Relaxed structures: Fe2Al

Films of Fe2Al with (100) faces were cut to different thicknesses. Each has the bulk's composition, and bare surfaces. The in-plane lattice was held at the bulk's, and all atoms relaxed.

The (100) surface of Fe2Al (I4/mmm), 4.3 Å film, spin-polarized, relaxed in r2SCAN:
9
Lattice="8.1512 0 0 0 3.0222 0 0 0 15.8736" pbc="T T F"
Fe 1.483 1.511 6.438
Fe 6.668 1.511 6.438
Al 4.076 1.511 6.472
Al 0 0 7.937
Fe 2.617 0 7.937
Fe 5.534 0 7.937
Fe 1.483 1.511 9.435
Al 4.076 1.511 9.402
Fe 6.668 1.511 9.435

The (100) surface of Fe2Al (I4/mmm), 4.3 Å film, spin-polarized, relaxed in PBEsol:
9
Lattice="8.4543 0 0 0 2.8679 0 0 0 15.8736" pbc="T T F"
Fe 1.521 1.434 6.51
Al 4.227 1.434 6.504
Fe 6.934 1.434 6.51
Al 0 0 7.937
Fe 2.714 0 7.937
Fe 5.74 0 7.937
Fe 1.521 1.434 9.363
Al 4.227 1.434 9.37
Fe 6.934 1.434 9.363

The (100) surface of Fe2Al (I4/mmm), 5.7 Å film, spin-polarized, relaxed in r2SCAN:
12
Lattice="8.1512 0 0 0 3.0222 0 0 0 17.3103" pbc="T T F"
Fe 1.486 1.511 6.451
Al 4.076 1.511 6.47
Fe 6.665 1.511 6.451
Al 0 0 7.935
Fe 2.632 0 7.879
Fe 5.52 0 7.879
Fe 1.444 1.511 9.431
Al 4.076 1.511 9.376
Fe 6.707 1.511 9.431
Al 0 0 10.84
Fe 2.589 0 10.86
Fe 5.562 0 10.86

The (100) surface of Fe2Al (I4/mmm), 5.7 Å film, spin-polarized, relaxed in PBEsol:
12
Lattice="8.4543 0 0 0 2.8679 0 0 0 17.3103" pbc="T T F"
Fe 1.629 1.434 6.538
Al 4.227 1.434 6.503
Fe 6.825 1.434 6.538
Al 0 0 7.857
Fe 2.786 0 7.928
Fe 5.669 0 7.928
Fe 1.441 1.434 9.382
Fe 7.013 1.434 9.382
Al 4.227 1.434 9.453
Al 0 0 10.808
Fe 2.598 0 10.772
Fe 5.856 0 10.772

The (100) surface of Fe2Al (I4/mmm), 7.2 Å film, spin-polarized, relaxed in r2SCAN:
15
Lattice="8.1512 0 0 0 3.0222 0 0 0 18.7471" pbc="T T F"
Fe 1.498 1.511 6.404
Fe 6.653 1.511 6.404
Al 4.076 1.511 6.46
Al 0 0 7.854
Fe 2.622 0 7.868
Fe 5.529 0 7.868
Fe 1.375 1.511 9.374
Al 4.076 1.511 9.374
Fe 6.776 1.511 9.374
Al 0 0 10.893
Fe 2.622 0 10.879
Fe 5.529 0 10.879
Fe 1.498 1.511 12.343
Al 4.076 1.511 12.287
Fe 6.653 1.511 12.343

The (100) surface of Fe2Al (I4/mmm), 7.2 Å film, spin-polarized, relaxed in PBEsol:
15
Lattice="8.4543 0 0 0 2.8679 0 0 0 18.7471" pbc="T T F"
Fe 1.559 1.434 6.53
Al 4.227 1.434 6.494
Fe 6.896 1.434 6.53
Al 0 0 7.949
Fe 2.754 0 7.892
Fe 5.7 0 7.892
Fe 1.493 1.434 9.374
Al 4.227 1.434 9.374
Fe 6.961 1.434 9.374
Al 0 0 10.798
Fe 2.754 0 10.855
Fe 5.7 0 10.855
Fe 1.559 1.434 12.217
Fe 6.896 1.434 12.217
Al 4.227 1.434 12.253
